Relaxed structures: AgIn3

Biaxial strain was applied to AgIn3 in the (001) plane. Positive strain is tensile. The atoms and the rest of the lattice relaxed, so that the only stress is the imposed one.

AgIn3 (I4/mmm), unstable to distortion according to a learned potential, relaxed in PBEsol (GPAW):
{"group": "I4/mmm", "cell": {"a": 4.5, "c": 8.833}, "sites": [["Ag", "2a", 0, 0, 0], ["In", "2b", 0, 0, 0.5], ["In", "4d", 0, 0.5, 0.25]]}

AgIn3 (I4/mmm), -2% biaxial strain in the (001) plane, relaxed in PBEsol (GPAW):
{"group": "I4/mmm", "cell": {"a": 4.41, "c": 9.032}, "sites": [["Ag", "2a", 0, 0, 0], ["In", "2b", 0, 0, 0.5], ["In", "4d", 0, 0.5, 0.25]]}

AgIn3 (I4/mmm), -1% biaxial strain in the (001) plane, relaxed in PBEsol (GPAW):
{"group": "I4/mmm", "cell": {"a": 4.455, "c": 8.912}, "sites": [["Ag", "2a", 0, 0, 0], ["In", "2b", 0, 0, 0.5], ["In", "4d", 0, 0.5, 0.25]]}

AgIn3 (I4/mmm), +1% biaxial strain in the (001) plane, relaxed in PBEsol (GPAW):
{"group": "I4/mmm", "cell": {"a": 4.545, "c": 8.767}, "sites": [["Ag", "2a", 0, 0, 0], ["In", "2b", 0, 0, 0.5], ["In", "4d", 0, 0.5, 0.25]]}

AgIn3 (I4/mmm), +2% biaxial strain in the (001) plane, relaxed in PBEsol (GPAW):
{"group": "I4/mmm", "cell": {"a": 4.59, "c": 8.699}, "sites": [["Ag", "2a", 0, 0, 0], ["In", "2b", 0, 0, 0.5], ["In", "4d", 0, 0.5, 0.25]]}

AgIn3 (I4/mmm), +2% biaxial strain in the (001) plane, other dimensions held, relaxed in PBEsol (GPAW):
{"group": "I4/mmm", "cell": {"a": 4.59, "c": 8.834}, "sites": [["Ag", "2a", 0, 0, 0], ["In", "2b", 0, 0, 0.5], ["In", "4d", 0, 0.5, 0.25]]}
